Relaxed structures: PdTaNbS6

One point defect at a time was put into a sheet of PdTaNbS6: Pd-on-S antisite (site 1 of 6); S vacancy (site 5 of 6). The perfect cell has 27 atoms. Its lattice was held, and the atoms relaxed.

A neutral Pd-on-S antisite (site 1 of 6) in a sheet of PdTaNbS6, 27-atom cell, relaxed in PBE (VASP):
27
Lattice="1.7318 -9.6928 0 8.1297 6.4536 0 0 0 16.6274" pbc="T T F"
S 2.064 -2.965 6.424
S 2.605 -6.208 6.503
S 1.448 0.264 6.503
Pd 6.543 2.836 6.881
S 5.56 -5.713 7.02
S 4.97 -2.446 7.017
S 4.392 0.823 7.02
S 7.93 -3.644 7.056
S 7.332 -0.297 7.056
Ta 3.584 -4.348 7.841
Ta 3.011 -1.142 7.841
Ta 4.161 -7.592 7.877
Pd 0.605 -3.226 8.252
Pd 9.269 0.037 8.328
Pd 8.131 6.406 8.328
Nb 6.887 -2.104 8.781
Nb 6.26 1.078 8.829
Nb 5.669 4.387 8.829
S 2.555 -2.878 9.55
S 3.115 -6.095 9.577
S 5.476 -3.99 9.615
S 4.91 -0.822 9.615
S 1.966 0.335 9.577
S 4.341 2.443 9.67
S 7.285 2.969 10.055
S 8.417 -3.493 10.167
S 7.841 -0.27 10.167

A neutral S vacancy (site 5 of 6) in a sheet of PdTaNbS6, 27-atom cell, relaxed in PBE (VASP):
26
Lattice="1.7318 -9.6928 0 8.1297 6.4536 0 0 0 16.6274" pbc="T T F"
S 2.594 -6.187 6.473
S 2.011 -2.975 6.524
S 1.446 0.241 6.473
S 6.755 2.874 6.945
S 7.994 -3.516 6.985
S 7.437 -0.395 6.985
S 4.907 -2.457 7.075
S 5.505 -5.736 7.157
S 4.332 0.825 7.157
Ta 4.085 -7.605 7.825
Ta 3.533 -4.365 7.919
Ta 2.957 -1.144 7.919
Pd 1.746 -9.662 8.334
Pd 1.179 -6.486 8.334
Pd 8.631 3.209 8.312
Nb 6.405 1.031 8.595
Nb 5.788 4.481 8.595
Nb 6.898 -2.102 8.777
S 3.154 -6.144 9.607
S 5.568 -4.06 9.609
S 2.463 -2.894 9.622
S 4.972 -0.724 9.609
S 1.986 0.395 9.607
S 8.405 -3.497 10.146
S 7.829 -0.271 10.146
S 7.019 2.921 10.054
